Relaxed structures from a DFT study of Mg on Cd's site in CdS (P63mc)

They can include metastable forms and reference structures, such as a clean host or a free molecule. Learned potentials proposed many of the starting structures, and made any amorphous part.

A periodic cell (Cd23MgS24), relaxed in r2SCAN+rVV10:
48
Lattice="8.2872 0 -6.7361 -4.1436 7.1769 -6.7361 4.1436 7.1769 6.7361" pbc="T T T"
Cd 4.149 4.785 -10.11
S 4.132 4.777 -7.57
S 2.062 8.377 -7.584
S 6.207 8.36 -7.581
Mg 8.282 2.39 -6.742
Cd 2.062 5.98 -6.746
Cd 6.215 5.963 -6.747
Cd 4.139 9.566 -6.742
Cd 8.279 9.56 -6.744
S 8.298 2.397 -4.27
S 4.146 2.392 -4.199
S -2.063 5.978 -4.202
S 2.068 5.984 -4.204
S 6.221 5.979 -4.207
S 0.003 9.572 -4.211
S 4.151 9.573 -4.203
S 8.297 9.568 -4.203
S 6.224 13.165 -4.209
Cd 2.074 1.199 -3.356
Cd 6.238 1.211 -3.389
Cd 0.005 4.781 -3.357
Cd 4.144 4.789 -3.378
Cd 8.296 4.773 -3.381
Cd -2.077 8.377 -3.386
Cd 2.076 8.378 -3.375
Cd 6.225 8.372 -3.376
Cd 4.152 11.969 -3.379
S 2.011 1.22 -0.812
S -0.009 4.719 -0.814
S 4.135 4.783 -0.837
S 8.291 4.784 -0.842
S 2.064 8.359 -0.836
S 6.22 8.373 -0.836
S 10.41 8.4 -0.813
S -0.005 11.954 -0.839
S 4.131 11.963 -0.838
Cd 4.122 2.383 -0.017
Cd 2.049 5.964 -0.006
Cd 6.211 5.976 -0.01
Cd 10.364 5.991 -0.014
Cd 4.139 9.565 -0.013
Cd 8.302 9.554 -0.005
Cd 2.06 13.166 -0.007
S 2.075 5.99 2.537
S 6.222 5.989 2.531
S 4.152 9.574 2.523
Cd 4.15 4.787 3.356
Cd 2.086 8.38 3.379

A periodic cell (Cd23MgS24, charge +2), relaxed in r2SCAN+rVV10:
48
Lattice="8.2872 0 -6.7361 -4.1436 7.1769 -6.7361 4.1436 7.1769 6.7361" pbc="T T T"
Cd 6.178 8.369 -10.095
S 4.14 4.808 -7.56
S 2.147 8.395 -7.636
S 6.202 8.359 -7.574
Cd 2.06 6.046 -6.726
Cd 6.192 6.011 -6.692
Cd 4.208 9.631 -6.745
Cd 6.347 12.987 -6.705
Cd 8.299 9.37 -6.621
Cd 0.455 9.816 -6.589
Cd 3.645 2.669 -6.468
Mg 8.296 2.775 -6.489
S 8.297 2.492 -4.153
S -2.095 6.006 -4.206
S 2.093 5.998 -4.211
S 6.22 5.988 -4.177
S -0.013 9.511 -4.205
S 4.151 9.611 -4.211
S 6.264 13.172 -4.208
S 4.087 2.356 -4.056
S 8.367 9.519 -4.09
Cd 6.261 1.2 -3.437
Cd 4.149 4.817 -3.374
Cd 0.003 4.864 -3.381
Cd 2.11 8.376 -3.37
Cd 6.213 8.394 -3.417
Cd 0.003 11.902 -3.355
Cd 8.308 11.934 -3.365
Cd 4.168 12.008 -3.412
Cd 8.296 4.88 -3.283
S 1.068 0.923 -0.978
S 11.372 8.107 -1
S 2.085 8.333 -0.851
S 6.175 8.391 -0.871
S 4.118 12.102 -0.879
S 4.129 4.824 -0.847
S -0.019 4.854 -0.844
S 8.303 4.885 -0.771
S -0.003 11.691 -0.846
Cd 4.081 9.671 -0.164
Cd 2.067 5.988 0.037
Cd 6.197 6.036 0.02
Cd 1.95 12.964 0.038
S 4.175 9.715 2.374
S 6.189 5.955 2.539
S 2.103 5.958 2.556
Cd 2.24 8.376 3.21
Cd 6.066 8.346 3.258

A periodic cell (Cd47MgS48), relaxed in r2SCAN+rVV10:
96
Lattice="0 0 13.4722 12.4308 7.1769 0 0 14.3539 0" pbc="T T T"
S 0.003 2.393 2.437
S 2.071 5.98 2.532
S 6.217 5.98 2.532
S 10.361 5.986 2.529
S -0.001 9.569 2.533
S 4.146 9.569 2.532
S 8.291 9.568 2.532
S 2.071 13.159 2.531
S 6.217 13.157 2.533
S 10.362 13.154 2.531
S 4.143 16.744 2.529
S 8.289 16.747 2.531
Cd 2.056 1.205 3.344
Cd 0.003 4.765 3.348
Cd 10.382 8.387 3.344
Cd 4.144 4.782 3.362
Cd 8.292 4.787 3.362
Cd 2.072 8.373 3.364
Cd 6.219 8.373 3.364
Cd 4.143 11.962 3.364
Cd 8.289 11.961 3.364
Cd 10.358 15.546 3.363
Cd 6.215 15.551 3.362
Cd 12.429 19.14 3.364
S 2.068 1.199 5.884
S 0 4.78 5.886
S 4.142 4.783 5.901
S 8.29 4.786 5.902
S 2.071 8.371 5.903
S 6.218 8.375 5.904
S 10.366 8.377 5.884
S 4.14 11.963 5.903
S 8.288 11.961 5.903
S 10.358 15.546 5.902
S 6.212 15.552 5.902
S 12.43 19.14 5.903
Cd 0.002 2.393 6.73
Cd 4.137 2.39 6.734
Cd 2.068 5.977 6.734
Cd 6.215 5.98 6.731
Cd 10.36 5.99 6.733
Cd 4.144 9.569 6.734
Cd 8.295 9.566 6.733
Cd 2.07 13.164 6.733
Cd 6.215 13.158 6.732
Cd 10.363 13.153 6.735
Cd 8.287 16.747 6.731
Cd 12.429 16.746 6.731
S 0.003 2.393 9.265
S 2.064 5.977 9.274
S 6.215 5.98 9.27
S 10.359 5.993 9.273
S -0.001 9.57 9.27
S 4.145 9.569 9.273
S 8.297 9.562 9.273
S 2.072 13.167 9.273
S 6.217 13.156 9.27
S 10.367 13.152 9.275
S 4.137 16.741 9.275
S 8.288 16.747 9.27
Cd 2.065 1.2 10.124
Cd 0.001 4.776 10.124
Cd 4.141 4.784 10.1
Cd 8.29 4.787 10.1
Cd 2.071 8.372 10.102
Cd 6.22 8.373 10.101
Cd 10.371 8.38 10.124
Cd -0.001 11.965 10.097
Cd 4.142 11.963 10.102
Cd 8.289 11.958 10.099
Cd 6.215 15.55 10.1
Cd 10.359 15.547 10.101
S 4.134 4.78 12.637
S 8.291 4.791 12.64
S 2.064 8.357 12.642
S 6.222 8.374 12.641
S 4.125 11.967 12.641
S 8.279 11.956 12.637
S 10.353 15.531 12.641
S 6.198 15.551 12.639
S 12.425 19.134 12.635
S 1.992 1.234 12.665
S 10.431 8.413 12.667
S 12.424 11.874 12.666
Cd 4.112 2.383 13.46
Cd 2.045 5.957 13.465
Cd 6.208 5.976 13.466
Cd 10.363 6.001 13.461
Cd 4.139 9.566 13.465
Cd 8.308 9.557 13.464
Mg 12.428 9.568 13.463
Cd 10.366 13.132 13.464
Cd 2.055 13.178 13.464
Cd 6.207 13.154 13.466
Cd 8.281 16.744 13.464
Cd 12.424 16.74 13.467

A periodic cell (Cd23MgS24), relaxed in HSE06:
48
Lattice="8.2872 0 -6.7361 -4.1436 7.1769 -6.7361 4.1436 7.1769 6.7361" pbc="T T T"
Cd 4.149 4.785 -10.112
S 4.136 4.777 -7.572
S 2.059 8.375 -7.583
S 6.208 8.359 -7.583
Cd -2.085 5.994 -6.742
Cd 2.063 5.979 -6.745
Cd 6.221 5.96 -6.75
Cd 4.138 9.564 -6.744
Cd 8.28 9.56 -6.744
S 8.295 2.396 -4.289
S 4.145 2.392 -4.198
S -2.062 5.981 -4.199
S 2.068 5.983 -4.203
S 6.222 5.98 -4.208
S 0.003 9.572 -4.212
S 4.15 9.573 -4.205
S 8.3 9.567 -4.202
S 6.224 13.166 -4.211
Cd 2.073 1.202 -3.352
Cd 6.239 1.211 -3.39
Cd 0.006 4.779 -3.352
Cd 4.146 4.789 -3.378
Cd 8.295 4.77 -3.387
Cd -2.079 8.382 -3.39
Cd 2.075 8.377 -3.375
Cd 6.225 8.372 -3.376
Cd 4.152 11.969 -3.378
S 1.998 1.228 -0.808
S -0.006 4.703 -0.808
S 4.135 4.782 -0.838
S 8.29 4.784 -0.845
S 2.065 8.356 -0.835
S 6.222 8.372 -0.836
S 10.421 8.41 -0.807
S -0.004 11.955 -0.839
S 4.128 11.966 -0.838
Mg -0.004 2.389 -0.008
Cd 4.117 2.382 -0.018
Cd 2.05 5.959 -0.005
Cd 6.211 5.975 -0.009
Cd 10.362 5.995 -0.017
Cd 4.139 9.565 -0.012
Cd 8.303 9.557 -0.004
S 2.075 5.99 2.537
S 6.221 5.991 2.534
S 4.151 9.572 2.528
Cd 4.15 4.787 3.356
Cd 2.087 8.38 3.384

A periodic cell (Cd23MgS24, charge +2), relaxed in HSE06:
48
Lattice="8.2872 0 -6.7361 -4.1436 7.1769 -6.7361 4.1436 7.1769 6.7361" pbc="T T T"
Cd 6.184 8.368 -10.097
S 4.134 4.805 -7.553
S 2.148 8.396 -7.627
S 6.203 8.362 -7.571
Cd 2.054 6.043 -6.728
Cd 6.19 6.011 -6.695
Cd 4.207 9.632 -6.738
Cd 6.345 12.982 -6.701
Cd 8.301 9.392 -6.636
Cd 0.458 9.816 -6.588
Cd 3.643 2.665 -6.476
Mg 8.296 2.771 -6.49
S -2.095 5.999 -4.202
S 2.093 5.997 -4.214
S 6.215 5.991 -4.178
S -0.006 9.515 -4.211
S 4.151 9.61 -4.205
S 6.264 13.168 -4.206
S 4.082 2.361 -4.071
S 8.294 2.492 -4.144
S 8.364 9.515 -4.105
Cd 6.253 1.198 -3.431
Cd 4.146 4.818 -3.369
Cd 0.006 4.858 -3.384
Cd 2.107 8.373 -3.37
Cd 6.213 8.393 -3.408
Cd 0.002 11.901 -3.358
Cd 8.307 11.927 -3.362
Cd 4.161 12.01 -3.414
Cd 8.295 4.887 -3.285
S 1.064 0.915 -0.991
S 11.378 8.097 -1.009
S 6.172 8.391 -0.862
S 4.116 12.088 -0.88
S 4.138 4.822 -0.84
S -0.012 4.86 -0.842
S 8.304 4.881 -0.774
S 2.086 8.339 -0.848
S 0.003 11.72 -0.848
Cd 4.083 9.666 -0.152
Cd 2.076 5.993 0.038
Cd 6.2 6.038 0.024
Cd 1.959 12.962 0.042
S 4.174 9.705 2.384
S 6.183 5.959 2.539
S 2.106 5.963 2.557
Cd 6.067 8.346 3.247
Cd 2.237 8.378 3.201

A periodic cell (Cd23MgS24, charge +2), relaxed in DD-RSH-CAM:
48
Lattice="8.2872 0 -6.7361 -4.1436 7.1769 -6.7361 4.1436 7.1769 6.7361" pbc="T T T"
Cd 6.182 8.37 -10.098
S 4.135 4.804 -7.553
S 2.149 8.399 -7.629
S 6.203 8.36 -7.571
Cd 2.056 6.046 -6.73
Cd 6.191 6.008 -6.697
Cd 4.208 9.632 -6.74
Cd 6.346 12.987 -6.702
Cd 8.3 9.391 -6.635
Cd 0.446 9.809 -6.594
Cd 3.655 2.659 -6.477
Mg 8.296 2.771 -6.489
S 8.294 2.494 -4.155
S -2.095 5.999 -4.201
S 2.092 5.995 -4.214
S 6.215 5.989 -4.178
S -0.009 9.513 -4.212
S 4.149 9.61 -4.205
S 6.265 13.169 -4.206
S 4.083 2.359 -4.068
S 8.365 9.514 -4.102
Cd 6.255 1.2 -3.432
Cd 4.146 4.816 -3.369
Cd 0.005 4.857 -3.381
Cd 2.105 8.372 -3.369
Cd 6.213 8.393 -3.409
Cd 0.002 11.9 -3.357
Cd 8.307 11.928 -3.362
Cd 4.162 12.011 -3.416
Cd 8.295 4.885 -3.285
S 1.059 0.922 -0.985
S 11.382 8.105 -1.005
S 6.173 8.393 -0.862
S 4.116 12.092 -0.881
S -0.013 4.848 -0.837
S 4.137 4.821 -0.84
S 8.304 4.883 -0.772
S 2.084 8.336 -0.847
S 0.003 11.72 -0.847
Cd 4.082 9.667 -0.156
Cd 2.075 5.99 0.038
Cd 6.198 6.04 0.023
Cd 1.958 12.967 0.042
S 4.176 9.707 2.38
S 6.181 5.96 2.539
S 2.106 5.964 2.559
Cd 2.24 8.379 3.203
Cd 6.066 8.347 3.252

A periodic cell (Cd23MgS24), relaxed in DD-RSH-CAM:
48
Lattice="8.2872 0 -6.7361 -4.1436 7.1769 -6.7361 4.1436 7.1769 6.7361" pbc="T T T"
S 4.136 4.777 -7.571
S 2.058 8.376 -7.584
S 6.208 8.357 -7.584
Cd 6.223 5.957 -6.75
Cd -2.086 5.998 -6.742
Cd 2.063 5.979 -6.745
Cd 4.138 9.565 -6.745
Cd 8.28 9.56 -6.744
S 8.295 2.396 -4.3
S 4.145 2.391 -4.197
S -2.061 5.981 -4.198
S 2.067 5.983 -4.202
S 6.222 5.979 -4.209
S 0.002 9.572 -4.212
S 4.15 9.573 -4.204
S 8.301 9.566 -4.201
S 6.224 13.166 -4.211
Cd 6.24 1.212 -3.393
Cd 4.146 4.789 -3.378
Cd 8.295 4.768 -3.39
Cd -2.081 8.383 -3.392
Cd 2.074 8.377 -3.375
Cd 6.225 8.372 -3.376
Cd 4.152 11.97 -3.378
Cd 8.293 11.962 -3.376
Cd 2.071 1.203 -3.349
Cd 0.005 4.778 -3.35
S 1.988 1.233 -0.804
S -0.006 4.692 -0.804
S 4.135 4.781 -0.837
S 8.291 4.785 -0.846
S 2.064 8.354 -0.834
S 6.223 8.372 -0.835
S 10.431 8.416 -0.803
S -0.004 11.955 -0.839
S 4.127 11.967 -0.837
Mg -0.004 2.389 -0.007
Cd 4.114 2.382 -0.019
Cd 2.048 5.957 -0.005
Cd 6.211 5.975 -0.009
Cd 10.363 5.998 -0.017
Cd 4.139 9.565 -0.012
Cd 8.306 9.557 -0.004
S 2.074 5.991 2.538
S 6.221 5.992 2.534
S 4.151 9.572 2.528
Cd 4.149 4.787 3.355
Cd 2.088 8.381 3.387
